Crystal record: TaNiAl2 (Fm-3m)

TaNiAl2 was derived from NbNiAl2 (I4/mmm; itself made from NbAl3 by substitution) by replacing Nb by Ta.

We optimised the atoms and lattice with plane-wave PBE in Quantum ESPRESSO, keeping the symmetry. For comparison we relaxed it with the machine-learned potential MACE-MPA-0 and r2SCAN (our DFT code).

Computing times, on virtual CPUs of a shared Intel Xeon (Granite Rapids) server
Method | k-points | One run
PBE (Quantum ESPRESSO) | 11×11×11 | 1.8 min on 4 CPUs
r2SCAN (our DFT code) | 11×11×11 | not given
MACE-MPA-0 | n/a | under 1 s on 1 CPU
One run is the wall time to compute the 4-atom cell from scratch, at fixed geometry with those k-points, plus any analysis of its bands, orbitals and charges, which differs between methods.

A machine-learned potential finds that this structure, once disturbed, distorts and gains at least 253 meV per atom. The density of states is a broadened average over interpolated bands, and can be 20% or more from the value at the Fermi level itself. The properties listed below are for a state with no moment on Ni. The Fermi velocity is from interpolated bands, which at times puts it 10 to 20% too low.

The crystal is cubic (Fm-3m). Its primitive cell in JSON:
{"lattice_angstrom": [[0.0, -4.3695, 0.0], [-4.3695, 0.0, 0.0], [2.1848, -2.1848, -3.0897]], "species": ["Al", "Al", "Ni", "Ta"], "fractional": [[0.75, 0.75, 0.5], [0.25, 0.25, 0.5], [0.5, 0.5, 0.0], [0.0, 0.0, 0.0]]}

Property | PBE | MACE-MPA-0 | r2SCAN
Formation energy (eV/atom) | −0.053 | −0.039 | −0.045
Volume per atom (Å³) | 14.75 | 14.21 | 14.38
Bulk modulus (GPa) | n/a | 151 | n/a
Density of states at E_F (states/eV per atom) | 0.85 | n/a | 0.75
Highest phonon at Γ (cm⁻¹) | n/a | 296 | 308
Mean Fermi velocity (10⁵ m/s) | 3.0 | n/a | 3.3

It has no band gap in PBE, and the states at the Fermi level are mainly Ta d.

At 0 K, r2SCAN finds no imaginary vibration at the zone centre, though MACE-MPA-0 finds it unstable, with imaginary vibration in a supercell of 32 atoms (down to 90i cm⁻¹).